Relaxed structures: CaSiGe

The amount of Sb in CaSiGe was varied, by putting it in place of one Ge atom in cells of 48, 24 and 12 atoms. In each cell the atoms and the lattice relaxed.

CaSiGe (R3m), relaxed in PBEsol (VASP):
{"group": "R3m", "cell": {"a": 3.874, "c": 15.661}, "sites": [["Ca", "3a", 0, 0, 0.0002], ["Ge", "3a", 0, 0, 0.1997], ["Si", "3a", 0, 0, 0.8]]}

Sb substituting for Ge in CaSiGe (R3m), 6.25% Sb, relaxed in r2SCAN (VASP):
{"group": "R3m", "cell": {"a": 15.635, "c": 15.867}, "sites": [["Ca", "3a", 0, 0, 0.0024], ["Ca", "9b", 0.086, 0.1721, 0.6633], ["Ca", "9b", 0.1669, 0.3337, 0.3327], ["Ca", "9b", 0.167, 0.0835, 0.3331], ["Ca", "18c", 0.0826, 0.4158, 0.6674], ["Ge", "9b", 0.0834, 0.1669, 0.467], ["Ge", "9b", 0.1668, 0.3336, 0.1344], ["Ge", "9b", 0.1668, 0.0834, 0.1343], ["Ge", "18c", 0.0821, 0.4152, 0.4669], ["Sb", "3a", 0, 0, 0.8], ["Si", "3a", 0, 0, 0.1995], ["Si", "9b", 0.0885, 0.177, 0.8687], ["Si", "9b", 0.1665, 0.0832, 0.5326], ["Si", "9b", 0.1671, 0.3342, 0.5322], ["Si", "18c", 0.0004, 0.25, 0.1997]]}

Sb substituting for Ge in CaSiGe (R3m), 6.25% Sb, relaxed in PBEsol (VASP):
{"group": "R3m", "cell": {"a": 15.521, "c": 15.729}, "sites": [["Ca", "3a", 0, 0, 0.0019], ["Ca", "9b", 0.086, 0.172, 0.6634], ["Ca", "9b", 0.1669, 0.3338, 0.3326], ["Ca", "9b", 0.167, 0.0835, 0.333], ["Ca", "18c", 0.0827, 0.4157, 0.6673], ["Ge", "9b", 0.0835, 0.167, 0.4664], ["Ge", "9b", 0.1668, 0.3336, 0.1337], ["Ge", "9b", 0.1668, 0.0834, 0.1337], ["Ge", "18c", 0.0821, 0.4151, 0.4661], ["Sb", "3a", 0, 0, 0.7994], ["Si", "3a", 0, 0, 0.2001], ["Si", "9b", 0.0886, 0.1773, 0.8695], ["Si", "9b", 0.1664, 0.0832, 0.5334], ["Si", "9b", 0.1671, 0.3343, 0.533], ["Si", "18c", 0.0003, 0.2499, 0.2003]]}

Sb substituting for Ge in CaSiGe (R3m), 12.5% Sb, relaxed in r2SCAN (VASP):
{"group": "R3m", "cell": {"a": 7.834, "c": 31.85}, "sites": [["Ca", "3a", 0, 0, 0.5004], ["Ca", "3a", 0, 0, 0.9995], ["Ca", "9b", 0.0015, 0.5007, 0.9992], ["Ca", "9b", 0.0084, 0.5042, 0.5018], ["Ge", "3a", 0, 0, 0.5992], ["Ge", "9b", 0.0019, 0.501, 0.1002], ["Ge", "9b", 0.1673, 0.3345, 0.9331], ["Sb", "3a", 0, 0, 0.1001], ["Si", "3a", 0, 0, 0.4], ["Si", "3a", 0, 0, 0.9013], ["Si", "9b", 0.0211, 0.5106, 0.3987], ["Si", "9b", 0.1668, 0.3336, 0.2336]]}

Sb substituting for Ge in CaSiGe (R3m), 12.5% Sb, relaxed in PBEsol (VASP):
{"group": "R3m", "cell": {"a": 7.775, "c": 31.569}, "sites": [["Ca", "3a", 0, 0, 0.5005], ["Ca", "3a", 0, 0, 0.9996], ["Ca", "9b", 0.0019, 0.5009, 0.9992], ["Ca", "9b", 0.0084, 0.5042, 0.5018], ["Ge", "3a", 0, 0, 0.5996], ["Ge", "9b", 0.0025, 0.5012, 0.1007], ["Ge", "9b", 0.1673, 0.3346, 0.9334], ["Sb", "3a", 0, 0, 0.1003], ["Si", "3a", 0, 0, 0.3996], ["Si", "3a", 0, 0, 0.901], ["Si", "9b", 0.0218, 0.5109, 0.3983], ["Si", "9b", 0.1668, 0.3336, 0.2332]]}

Sb substituting for Ge in CaSiGe (R3m), 25% Sb, relaxed in r2SCAN (VASP):
{"group": "R3m", "cell": {"a": 7.865, "c": 16.035}, "sites": [["Ca", "3a", 0, 0, 0.9995], ["Ca", "9b", 0.1717, 0.3433, 0.3351], ["Ge", "9b", 0.1669, 0.3339, 0.534], ["Sb", "3a", 0, 0, 0.1998], ["Si", "3a", 0, 0, 0.8019], ["Si", "9b", 0.177, 0.354, 0.1305]]}

Sb substituting for Ge in CaSiGe (R3m), 25% Sb, relaxed in PBEsol (VASP):
{"group": "R3m", "cell": {"a": 7.799, "c": 15.892}, "sites": [["Ca", "3a", 0, 0, 0.9999], ["Ca", "9b", 0.1718, 0.3436, 0.335], ["Ge", "9b", 0.1673, 0.3346, 0.535], ["Sb", "3a", 0, 0, 0.2003], ["Si", "3a", 0, 0, 0.8011], ["Si", "9b", 0.1773, 0.3547, 0.1296]]}
